Relaxed structures: Ge2Bi2STe4

In Ge2Bi2STe4, every Bi atom was replaced by Sc or As. Each began in the structure of Ge2Bi2STe4, and the atoms and the lattice relaxed within its symmetry.

Ge2As2STe4 (Cm), unstable to distortion according to a learned potential, relaxed in PBE (VASP) (doubtful):
{"group": "Cm", "cell": {"a": 13.353, "b": 5.804, "c": 9.459, "beta": 134.68}, "sites": [["As", "2a", 0.1836, 0.5, 0.8212], ["As", "2a", 0.3317, 0, 0.2031], ["Ge", "2a", 0.068, 0, 0.3155], ["Ge", "2a", 0.4861, 0, 0.9802], ["S", "2a", 0.4997, 0.5, 0.0196], ["Te", "2a", 0.1038, 0.5, 0.4112], ["Te", "2a", 0.2111, 0, 0.8217], ["Te", "2a", 0.3046, 0.5, 0.2038], ["Te", "2a", 0.4113, 0, 0.6236]]}
